Ti2WRu (F-43m)

Ti2WRu was derived from Ti2WMo (F-43m; itself made from Mo by substitution) by replacing Mo by Ru.

Method
We optimised the atoms and lattice with plane-wave PBEsol, keeping the symmetry. For comparison we relaxed it with the machine-learned potential PET-OMat-S.

Computing times, on virtual CPUs of a shared Intel Xeon (Granite Rapids) server
Method | k-points | One run
PBEsol | 11×11×11 | 32 s on 1 CPU
r2SCAN | 11×11×11 | 21 s on 1 CPU
PET-OMat-S | n/a | under 1 s on 1 CPU
One run is the wall time to compute the 4-atom cell from scratch, at fixed geometry with those k-points, plus any analysis of its bands, orbitals and charges, which differs between methods.

The plasma energy is the unscreened one, from the bands' slopes on the Fermi surface, which was sampled on a fine grid of its own, and not on the k-mesh. It is not the plasmon's energy, which is shifted by transitions between bands. Among metals that have been measured, Drude fits to optical data mostly come within 10% of such values for simple and noble metals. They are up to about 40% lower for transition metals and their compounds, and lower still for strongly correlated ones. Spin-orbit coupling can matter with W: in tests on metals with 5d elements, it lowered the plasma energy by 5% typically and 17% at most. The resistivity is only the part that phonons cause in a perfect, ordered crystal, by the Boltzmann equation with harmonic phonons and no thermal expansion. In tests, half of 39 compounds measured 1.2 to 2 times PBEsol's, in part from their defects. A third measured more, carbides often several times as much, and a few somewhat less. Spin-orbit coupling is left out, and can matter with W: in tests with Ta, W, Re, Ir and Pt, leaving it out put the resistivity 4 to 36% low.

Structure
data_Ti2WRu
_symmetry_space_group_name_H-M 'F-43m'
_symmetry_Int_Tables_number 216
_cell_length_a 6.189
_cell_length_b 6.189
_cell_length_c 6.189
_cell_angle_alpha 90
_cell_angle_beta 90
_cell_angle_gamma 90
loop_
_atom_site_label
_atom_site_fract_x
_atom_site_fract_y
_atom_site_fract_z
Ti1 0 0 0.5
Ti2 0.25 0.25 0.75
Ru1 0 0 0
W1 0.25 0.25 0.25

Properties
Formation energy (eV/atom): PBEsol gives −0.215, PET-OMat-S gives −0.195
Volume per atom (Å³): PBEsol gives 14.81, PET-OMat-S gives 15.35
Resistivity from phonons at 300 K (mean over directions), in μΩ cm: PBEsol gives 13.3
Drude plasma energy (mean over directions), in eV: PBEsol gives 6.22

It has no band gap in PBEsol, and the states at the Fermi level are mainly Ti d.

Stability
At 0 K, PBEsol finds no imaginary vibration in a supercell of 108 atoms.